Relaxed structures: FeCoPtNi

In FeCoPtNi, every Co atom was replaced by Mn or Ir. Each began in the structure of FeCoPtNi, and the atoms and the lattice relaxed within its symmetry.

FeCoPtNi (P2/m), spin-polarized, relaxed in LDA (VASP):
{"group": "P2/m", "cell": {"a": 4.316, "b": 2.6, "c": 4.365, "beta": 107.99}, "sites": [["Co", "1e", 0.5, 0.5, 0], ["Fe", "1a", 0, 0, 0], ["Ni", "1f", 0, 0.5, 0.5], ["Pt", "1g", 0.5, 0, 0.5]]}

FeCoPtNi (P2/m), spin-polarized, relaxed in PBE (SIESTA):
{"group": "P2/m", "cell": {"a": 4.42, "b": 2.675, "c": 4.469, "beta": 107.69}, "sites": [["Co", "1e", 0.5, 0.5, 0], ["Fe", "1a", 0, 0, 0], ["Ni", "1f", 0, 0.5, 0.5], ["Pt", "1g", 0.5, 0, 0.5]]}

FeMnPtNi (P2/m), spin-polarized, not the ground state, relaxed in PBE (SIESTA) (doubtful):
{"group": "P2/m", "cell": {"a": 4.502, "b": 2.719, "c": 4.585, "beta": 108.65}, "sites": [["Fe", "1a", 0, 0, 0], ["Mn", "1f", 0, 0.5, 0.5], ["Ni", "1e", 0.5, 0.5, 0], ["Pt", "1g", 0.5, 0, 0.5]]}

FeIrPtNi (P2/m), spin-polarized, not the ground state, relaxed in LDA (VASP):
{"group": "P2/m", "cell": {"a": 4.424, "b": 2.654, "c": 4.596, "beta": 110.0}, "sites": [["Fe", "1a", 0, 0, 0], ["Ir", "1e", 0.5, 0.5, 0], ["Ni", "1f", 0, 0.5, 0.5], ["Pt", "1g", 0.5, 0, 0.5]]}

FeIrPtNi (P2/m), spin-polarized, not the ground state, relaxed in PBE (SIESTA):
{"group": "P2/m", "cell": {"a": 4.53, "b": 2.71, "c": 4.682, "beta": 109.32}, "sites": [["Fe", "1a", 0, 0, 0], ["Ir", "1e", 0.5, 0.5, 0], ["Ni", "1f", 0, 0.5, 0.5], ["Pt", "1g", 0.5, 0, 0.5]]}

FeIrPtNi (P2/m), held on the lattice of FeCoPtNi, spin-polarized, relaxed in PBEsol (GPAW):
{"group": "P2/m", "cell": {"a": 4.359, "b": 2.632, "c": 4.417, "beta": 107.87}, "sites": [["Fe", "1a", 0, 0, 0], ["Ir", "1e", 0.5, 0.5, 0], ["Ni", "1f", 0, 0.5, 0.5], ["Pt", "1g", 0.5, 0, 0.5]]}

FeIrPtNi (P2/m), held on the lattice of FeCoPtNi, spin-polarized, relaxed in LDA (VASP):
{"group": "P2/m", "cell": {"a": 4.316, "b": 2.601, "c": 4.365, "beta": 107.99}, "sites": [["Fe", "1a", 0, 0, 0], ["Ir", "1e", 0.5, 0.5, 0], ["Ni", "1f", 0, 0.5, 0.5], ["Pt", "1g", 0.5, 0, 0.5]]}

FeIrPtNi (P2/m), held on the lattice of FeCoPtNi, spin-polarized, relaxed in PBE (SIESTA):
{"group": "P2/m", "cell": {"a": 4.421, "b": 2.675, "c": 4.47, "beta": 107.71}, "sites": [["Fe", "1a", 0, 0, 0], ["Ir", "1e", 0.5, 0.5, 0], ["Ni", "1f", 0, 0.5, 0.5], ["Pt", "1g", 0.5, 0, 0.5]]}
